Triclinic Zr2Pt2S6TeSe from first principles

This crystal was built from TiPtS3Se (Cm; itself made from PtS2 by substitution) by replacing 50% of the Se by Te in an ordered pattern, then replacing Ti by Zr.

r2SCAN+D3(BJ): meta-GGA DFT, gave the structure
HSE06+D3(BJ): hybrid DFT, at the r2SCAN+D3(BJ) geometry
rVV10: plane-wave DFT, relaxed for itself

Computing times, on virtual CPUs of a shared AMD EPYC server
Method | k-points | One run
r2SCAN+D3(BJ) | 6×6×5 | 2.9 min on 2 CPUs
rVV10 | 6×6×5 | 3.8 min on 1 CPU
r2SCAN | 6×6×5 | 4.3 min on 2 CPUs
HSE06+D3(BJ) | 6×6×5 | 2.2 min on 8 CPUs
One run is the wall time to compute the 12-atom cell from scratch, at fixed geometry with those k-points, plus any analysis of its bands, orbitals and charges, which differs between methods.

Spin-orbit coupling is left out of the properties listed below, though the crystal holds Pt and Te. The formation energy's elemental references include the S8 molecule.

The crystal is triclinic (P1). Its primitive cell in POSCAR format:
Zr2Pt2S6TeSe
1.0
-3.6909 -1.8251 -5.1622
-6.9049 1.8372 0.017
3.2075 3.6633 -5.1835
S Zr Te Se Pt
6 2 1 1 2
Direct
0.9613 0.2567 0.8541
0.4635 0.7544 0.3512
0.5236 0.2208 0.6555
0.0274 0.7174 0.1524
0.9623 0.2983 0.3331
0.4763 0.8042 0.8337
0.4839 0.5318 0.9752
0.9853 0.0229 0.4816
0.5323 0.1971 0.1679
0.0534 0.7121 0.672
0.0181 0.9896 0.0093
0.5125 0.4946 0.514

Property | r2SCAN+D3(BJ) | HSE06+D3(BJ) | rVV10
Band gap (eV) | 0.41 | 0.77 | 0.09
Formation energy (eV/atom) | −1.062 | n/a | −0.949
Volume per atom (Å³) | 21.80 | n/a | 22.39
Harmonic-mean hole mass (m_e) | 0.60 | 0.52 | n/a

In r2SCAN+D3(BJ) the gap is indirect; the valence edge is mainly S p and Te p. The tight-binding model GFN1-xTB has no result, as it relaxes the crystal to another structure.